Crystal record: VIr5 (Cmmm)

The starting structure is a calculated one from the Alexandria database (agm001193585).

PBEsol: plane-wave DFT (GPAW), gave the structure
MACE-MPA-0: machine-learned potential, relaxed for itself

Computing times, on virtual CPUs of a shared Intel Xeon server
Method | k-points | One run
PBEsol (GPAW) | 10×10×9 | 3.6 min on 8 CPUs
r2SCAN (VASP) | 10×10×9 | not given
OFR2 (VASP) | 10×10×9 | not given
RPA@r2SCAN (VASP) | n/a | not given
MACE-MPA-0 | n/a | under 1 s on 1 CPU
PBEsol+DMFT (w2dynamics) | 10×10×10 | not given
One run is the wall time to compute the 6-atom cell from scratch, at fixed geometry with those k-points, plus any analysis of its bands, orbitals and charges, which differs between methods. The RPA's time for a cell covers about twenty starts of its program, on the primitive cell and several k-meshes, which count as one run. DMFT's k-points and times are for primitive cells, which can have fewer atoms, and one run covers its bands and all the iterations of its loop.

The density of states is a broadened average over interpolated bands, and can be 20% or more from the value at the Fermi level itself.

The crystal is orthorhombic (Cmmm). Its primitive cell in extended XYZ format, in Å:
6
Lattice="1.9029 -5.6969 0 1.9029 5.6969 0 0 0 3.8151" pbc="T T T"
V 0 0 0
Ir 1.903 0 1.908
Ir 1.903 -1.84 0
Ir 1.903 1.84 0
Ir 1.903 -3.816 1.908
Ir 1.903 3.816 1.908

At 0 K, MACE-MPA-0 finds no imaginary vibration in a supercell of 48 atoms. The RPA's numerical error is about 5 meV per atom in a crystal with a clear gap and 15 in one without, or at times three times that, so it doesn't resolve smaller differences. In RPA@r2SCAN (VASP), at the PBEsol geometry and so with some strain energy, this crystal's formation energy from the elements is −0.332 eV/atom.

Property | Method and value
Formation energy (eV/atom) | PBEsol gives −0.317, MACE-MPA-0 gives −0.311
Volume per atom (Å³) | PBEsol gives 13.79, MACE-MPA-0 gives 14.27
Bulk modulus (GPa) | MACE-MPA-0 gives 374
Density of states at E_F (states/eV per atom) | PBEsol gives 0.66

It has no band gap in PBEsol, and the states at the Fermi level are mainly Ir d. Dynamical mean-field theory (PBEsol+DMFT in w2dynamics; U = 4.9 eV and J = 0.64 eV on V d) describes the paramagnet at 600 K. Such results depend on U and J. The paramagnet is a Fermi liquid. It has a mass enhancement of 1.0 and no large unscreened d moment.